Relaxed structures: NiCu8

Films of NiCu8 with (001) faces were cut to different thicknesses. Each has the bulk's composition, and bare surfaces. The in-plane lattice was held at the bulk's, and all atoms relaxed.

NiCu8 (I4/mmm), relaxed in r2SCAN+rVV10:
{"group": "I4/mmm", "cell": {"a": 7.516, "c": 3.554}, "sites": [["Cu", "8h", 0.1657, 0.1657, 0.5], ["Cu", "8i", 0, 0.3321, 0], ["Ni", "2a", 0, 0, 0]]}

The (001) surface of NiCu8 (I4/mmm), 3.6 Å film, relaxed in r2SCAN:
18
Lattice="7.5472 0 0 0 7.5472 0 0 0 14.7781" pbc="T T F"
Cu 1.267 1.267 6.516
Cu 3.774 1.278 6.545
Cu 6.281 1.267 6.516
Cu 1.278 3.774 6.545
Cu 6.27 3.774 6.545
Cu 1.267 6.281 6.516
Cu 3.774 6.27 6.545
Cu 6.281 6.281 6.516
Ni 3.774 3.774 6.653
Ni 0 0 8.125
Cu 2.496 0 8.233
Cu 5.051 0 8.233
Cu 0 2.496 8.233
Cu 0 5.051 8.233
Cu 2.507 2.507 8.262
Cu 5.04 2.507 8.262
Cu 2.507 5.04 8.262
Cu 5.04 5.04 8.262

The (001) surface of NiCu8 (I4/mmm), 3.6 Å film, relaxed in PBEsol:
18
Lattice="7.5212 0 0 0 7.5212 0 0 0 14.7781" pbc="T T F"
Cu 1.262 1.262 6.517
Cu 3.761 1.272 6.545
Cu 6.259 1.262 6.517
Cu 1.272 3.761 6.545
Cu 6.249 3.761 6.545
Cu 3.761 6.249 6.545
Cu 1.262 6.259 6.517
Cu 6.259 6.259 6.517
Ni 3.761 3.761 6.649
Ni 0 0 8.129
Cu 2.488 0 8.233
Cu 5.033 0 8.233
Cu 0 2.488 8.233
Cu 0 5.033 8.233
Cu 2.499 2.499 8.261
Cu 5.022 2.499 8.261
Cu 2.499 5.022 8.261
Cu 5.022 5.022 8.261

The (001) surface of NiCu8 (I4/mmm), 3.6 Å film, relaxed in r2SCAN+rVV10:
18
Lattice="7.5156 0 0 0 7.5156 0 0 0 14.7781" pbc="T T F"
Cu 1.261 1.261 6.514
Cu 3.758 1.271 6.543
Cu 6.255 1.261 6.514
Cu 1.271 3.758 6.543
Cu 6.244 3.758 6.543
Cu 3.758 6.244 6.543
Cu 1.261 6.255 6.514
Cu 6.255 6.255 6.514
Ni 3.758 3.758 6.649
Ni 0 0 8.13
Cu 2.487 0 8.235
Cu 5.029 0 8.235
Cu 0 2.487 8.235
Cu 0 5.029 8.235
Cu 2.497 2.497 8.264
Cu 5.019 2.497 8.264
Cu 2.497 5.019 8.264
Cu 5.019 5.019 8.264

The (001) surface of NiCu8 (I4/mmm), 5.3 Å film, relaxed in r2SCAN:
27
Lattice="7.5472 0 0 0 7.5472 0 0 0 16.5562" pbc="T T F"
Cu 3.774 1.282 6.519
Cu 1.282 3.774 6.519
Cu 6.265 3.774 6.519
Cu 3.774 6.265 6.519
Cu 1.253 1.253 6.554
Cu 6.294 1.253 6.554
Ni 3.774 3.774 6.563
Cu 1.253 6.294 6.554
Cu 6.294 6.294 6.554
Ni 0 0 8.278
Cu 2.527 0 8.278
Cu 5.02 0 8.278
Cu 0 2.527 8.278
Cu 2.525 2.525 8.278
Cu 5.022 2.525 8.278
Cu 0 5.02 8.278
Cu 2.525 5.022 8.278
Cu 5.022 5.022 8.278
Cu 1.253 1.253 10.003
Cu 3.774 1.282 10.037
Cu 6.294 1.253 10.003
Cu 1.282 3.774 10.037
Ni 3.774 3.774 9.993
Cu 6.265 3.774 10.037
Cu 1.253 6.294 10.003
Cu 3.774 6.265 10.037
Cu 6.294 6.294 10.003

The (001) surface of NiCu8 (I4/mmm), 5.3 Å film, relaxed in PBEsol:
27
Lattice="7.5212 0 0 0 7.5212 0 0 0 16.5562" pbc="T T F"
Cu 3.761 1.276 6.523
Cu 1.276 3.761 6.523
Cu 6.245 3.761 6.523
Cu 3.761 6.245 6.523
Cu 1.249 1.249 6.556
Cu 6.272 1.249 6.556
Ni 3.761 3.761 6.566
Cu 1.249 6.272 6.556
Cu 6.272 6.272 6.556
Ni 0 0 8.278
Cu 2.517 0 8.278
Cu 5.004 0 8.278
Cu 0 2.517 8.278
Cu 2.516 2.516 8.278
Cu 5.005 2.516 8.278
Cu 0 5.004 8.278
Cu 2.516 5.005 8.278
Cu 5.005 5.005 8.278
Cu 1.249 1.249 10.001
Cu 6.272 1.249 10.001
Cu 3.761 1.276 10.033
Cu 1.276 3.761 10.033
Ni 3.761 3.761 9.99
Cu 6.245 3.761 10.033
Cu 3.761 6.245 10.033
Cu 1.249 6.272 10.001
Cu 6.272 6.272 10.001

The (001) surface of NiCu8 (I4/mmm), 5.3 Å film, relaxed in r2SCAN+rVV10:
27
Lattice="7.5156 0 0 0 7.5156 0 0 0 16.5562" pbc="T T F"
Cu 3.758 1.276 6.519
Cu 1.276 3.758 6.519
Cu 6.24 3.758 6.519
Cu 3.758 6.24 6.519
Cu 1.248 1.248 6.552
Cu 6.267 1.248 6.552
Ni 3.758 3.758 6.563
Cu 1.248 6.267 6.552
Cu 6.267 6.267 6.552
Ni 0 0 8.278
Cu 2.516 0 8.278
Cu 5 0 8.278
Cu 0 2.516 8.278
Cu 2.514 2.514 8.278
Cu 5.001 2.514 8.278
Cu 0 5 8.278
Cu 2.514 5.001 8.278
Cu 5.001 5.001 8.278
Cu 1.248 1.248 10.004
Cu 6.267 1.248 10.004
Cu 3.758 1.276 10.037
Cu 1.276 3.758 10.037
Ni 3.758 3.758 9.993
Cu 6.24 3.758 10.037
Cu 3.758 6.24 10.037
Cu 1.248 6.267 10.004
Cu 6.267 6.267 10.004

The (001) surface of NiCu8 (I4/mmm), 7.1 Å film, relaxed in r2SCAN:
36
Lattice="7.5472 0 0 0 7.5472 0 0 0 18.3343" pbc="T T F"
Cu 1.259 1.259 6.544
Cu 3.774 1.285 6.524
Cu 6.288 1.259 6.544
Cu 1.285 3.774 6.524
Cu 6.263 3.774 6.524
Cu 1.259 6.288 6.544
Cu 3.774 6.263 6.524
Cu 6.288 6.288 6.544
Ni 3.774 3.774 6.586
Ni 0 0 8.234
Cu 2.518 0 8.261
Cu 5.03 0 8.261
Cu 0 2.518 8.261
Cu 2.524 2.524 8.281
Cu 5.023 2.524 8.281
Cu 0 5.03 8.261
Cu 2.524 5.023 8.281
Cu 5.023 5.023 8.281
Cu 1.249 1.249 10.053
Cu 6.298 1.249 10.053
Cu 3.774 1.256 10.074
Cu 1.256 3.774 10.074
Ni 3.774 3.774 10.1
Cu 6.291 3.774 10.074
Cu 1.249 6.298 10.053
Cu 3.774 6.291 10.074
Cu 6.298 6.298 10.053
Ni 0 0 11.748
Cu 2.489 0 11.81
Cu 5.058 0 11.81
Cu 0 2.489 11.81
Cu 2.515 2.515 11.79
Cu 5.033 2.515 11.79
Cu 2.515 5.033 11.79
Cu 5.033 5.033 11.79
Cu 0 5.058 11.81

The (001) surface of NiCu8 (I4/mmm), 7.1 Å film, relaxed in PBEsol:
36
Lattice="7.5212 0 0 0 7.5212 0 0 0 18.3343" pbc="T T F"
Cu 3.761 1.278 6.531
Cu 1.278 3.761 6.531
Cu 6.243 3.761 6.531
Cu 3.761 6.243 6.531
Cu 1.254 1.254 6.55
Cu 6.267 1.254 6.55
Ni 3.761 3.761 6.593
Cu 1.254 6.267 6.55
Cu 6.267 6.267 6.55
Ni 0 0 8.241
Cu 2.509 0 8.265
Cu 5.012 0 8.265
Cu 0 2.509 8.265
Cu 2.515 2.515 8.284
Cu 5.006 2.515 8.284
Cu 0 5.012 8.265
Cu 2.515 5.006 8.284
Cu 5.006 5.006 8.284
Cu 1.246 1.246 10.05
Cu 6.276 1.246 10.05
Cu 3.761 1.252 10.069
Cu 1.252 3.761 10.069
Ni 3.761 3.761 10.094
Cu 6.269 3.761 10.069
Cu 1.246 6.276 10.05
Cu 3.761 6.269 10.069
Cu 6.276 6.276 10.05
Ni 0 0 11.742
Cu 2.482 0 11.803
Cu 5.039 0 11.803
Cu 0 2.482 11.803
Cu 2.507 2.507 11.784
Cu 5.015 2.507 11.784
Cu 0 5.039 11.803
Cu 2.507 5.015 11.784
Cu 5.015 5.015 11.784

The (001) surface of NiCu8 (I4/mmm), 7.1 Å film, relaxed in r2SCAN+rVV10:
36
Lattice="7.5156 0 0 0 7.5156 0 0 0 18.3343" pbc="T T F"
Cu 1.253 1.253 6.545
Cu 3.758 1.278 6.525
Cu 6.262 1.253 6.545
Cu 1.278 3.758 6.525
Cu 6.238 3.758 6.525
Cu 3.758 6.238 6.525
Cu 1.253 6.262 6.545
Cu 6.262 6.262 6.545
Ni 3.758 3.758 6.587
Ni 0 0 8.238
Cu 2.507 0 8.263
Cu 5.009 0 8.263
Cu 0 2.507 8.263
Cu 2.513 2.513 8.283
Cu 5.002 2.513 8.283
Cu 0 5.009 8.263
Cu 2.513 5.002 8.283
Cu 5.002 5.002 8.283
Cu 1.244 1.244 10.052
Cu 6.271 1.244 10.052
Cu 3.758 1.251 10.071
Cu 1.251 3.758 10.071
Ni 3.758 3.758 10.096
Cu 6.265 3.758 10.071
Cu 1.244 6.271 10.052
Cu 3.758 6.265 10.071
Cu 6.271 6.271 10.052
Ni 0 0 11.748
Cu 2.48 0 11.809
Cu 5.035 0 11.809
Cu 0 2.48 11.809
Cu 2.504 2.504 11.789
Cu 5.011 2.504 11.789
Cu 0 5.035 11.809
Cu 2.504 5.011 11.789
Cu 5.011 5.011 11.789
